Computed properties of SrCaPtCu (F-43m)

This crystal was modelled from SrCaPtAu (F-43m) by replacing Au by Cu.

We optimised the atoms and lattice with plane-wave r2SCAN in our DFT code, keeping the symmetry. For comparison we relaxed it with the hybrid HSE06 (our DFT code).

Computing times, on virtual CPUs of a shared AMD EPYC server
Method | k-points | One run
r2SCAN (our DFT code) | 10×10×10 | 45 s on 1 CPU
LAK (VASP) | 10×10×10 | not given
HSE06 (our DFT code) | 8×8×8 | 37 s on 6 CPUs
HISS+SOC (our DFT code) | 8×8×8 | 92 s on 16 CPUs
One run is the wall time to compute the 4-atom cell from scratch, at fixed geometry with those k-points, plus any analysis of its bands, orbitals and charges, which differs between methods.

The plasma energy is the unscreened one, from the bands' slopes on the Fermi surface, which was sampled on a fine grid of its own, and not on the k-mesh. It is not the plasmon's energy, which is shifted by transitions between bands. Among metals that have been measured, Drude fits to optical data mostly come within 10% of such values for simple and noble metals. They are up to about 40% lower for transition metals and their compounds, and lower still for strongly correlated ones. Spin-orbit coupling can matter with Pt: in tests on metals with 5d elements, it lowered the plasma energy by 5% typically and 17% at most. The product ρλ of resistivity and mean free path follows from the Fermi surface alone, which was sampled on a fine grid of its own, and not on the k-mesh. It assumes one mean free path λ for all electrons, and gives neither ρ nor λ by itself. The smaller it is, the less resistivity a thin film's or wire's surfaces add. As a guide to real films it is rough: among metals that have been measured, fits to resistivity against thickness match it for some, and are larger for most, at times tenfold. Spin-orbit coupling can matter with Pt: in tests on W and Pt, it raised ρλ by 10 to 25%. HSE06 tends to make a metal's bands too wide and its moments too large, so a GGA is often nearer to measurement.

The crystal is cubic (F-43m). Its primitive cell in POSCAR format:
SrCaPtCu
1.0
0 3.5977 3.5977
3.5977 0 3.5977
3.5977 3.5977 0
Ca Sr Pt Cu
1 1 1 1
Direct
0.5 0.5 0.5
0 0 0
0.75 0.75 0.75
0.25 0.25 0.25

At 0 K, r2SCAN finds no imaginary vibration at the zone centre, though PBEsol in our DFT code finds an imaginary vibration in a supercell of 32 atoms, which may only come from too few k-points.

Property | r2SCAN | HSE06
Formation energy (eV/atom) | −0.428 | −0.433
Volume per atom (Å³) | 23.28 | 24.03
Drude plasma energy (mean over directions), in eV | 5.12 | n/a
Resistivity times mean free path, ρλ (mean over directions), in 10⁻¹⁶ Ω m² | 13.3 | n/a

It has no band gap in r2SCAN. It has none in HSE06 or HISS+SOC either. Local-orbital BLYP in the program SIESTA disagrees on the formation energy, giving −0.675 eV/atom. SG4 in the program VASP disagrees on the formation energy, giving −0.284 eV/atom.